Magnetic moments of Li10Ca3Fe2 (P63/mmc)

The starting structure is that of Li4Ba (P63/mmc), with the Li on one of its sites replaced by Fe, and Ba replaced by Ca.

Method
VASP relaxed the atoms and the lattice in PBE, with PBE PAW potentials (Li_sv, Ca_pv, Fe_pv), a 520 eV cutoff, Gaussian smearing of 0.1 eV and 3×3×4 k-points along the computed cell's own vectors. The spins are collinear and spin–orbit coupling is left out, so no moment has an orbital part. An atom's moment is the part within a sphere round it, so the atoms' moments needn't add up to the cell's. In a test, such moments on V to Ni lay typically 0.2 to 0.4 μB from measured ordered moments. In a test, a search of spin orders like the one below ended with antiparallel spins for three in four known antiferromagnets, and with parallel ones for seven in eight ferromagnets.

Computing times, on virtual CPUs of a shared server
Method | k-points | Work | Runs | Total CPU time
PBE (VASP) | 3×3×4 | 1 cell of 30 atoms, relaxed | 4 | 2.6 h
A total includes any relaxation, mostly from another method's geometry, and further runs for band edges, spin states, other properties or references, whose cells and meshes can differ.

A machine-learned potential finds that the relaxed structure, once disturbed, distorts and gains about 7 meV per atom or more. The PBE formation energy is against the pure elements, each relaxed by the same method, and has no fitted corrections. In a test on known compounds, such values lay typically 0.05 eV per atom from measured enthalpies, and over 0.18 in one case of ten.

Structure
The crystal is hexagonal, P63/mmc (No. 194), with a = 9.851 Å, c = 7.814 Å. These and the sites are of the conventional cell, and the computed one has 30 atoms.

Element | Site | Position | Spin moment in PBE (μB)
Li | 2a | 0, 0, 0 | 0.00
Li | 6h | 0.1065, 0.2131, 1/4 | 0.00
Li | 12k | 0.3577, 0.1789, 0.0698 | 0.00
Ca | 6h | 0.0583, 0.5291, 1/4 | −0.06
Fe | 4f | 2/3, 1/3, 0.1129 | 2.67

Results
Property | Method and value
Net spin moment of the 30-atom cell | PBE gives 10.15 μB
Formation energy | PBE gives 0.166 eV/atom
Volume | PBE gives 21.89 Å³ per atom

In PBE the state given has parallel spins, and no gap or one of under 0.1 eV. Its spins started with sizes of 3 μB on Fe. The crystal was first relaxed from a start with parallel spins, and two other patterns of signs were then tried at that geometry. The first state is the one given. The nearest other had antiparallel spins that cancel, and lay 2 meV per atom of Fe above it. So small a difference leaves the true order open. The relaxation kept the symmetry of the atoms and their starting spins. Any distortions of under 0.02 Å were then averaged out.

As the formation energy is positive, the crystal is unstable against its elements in this method.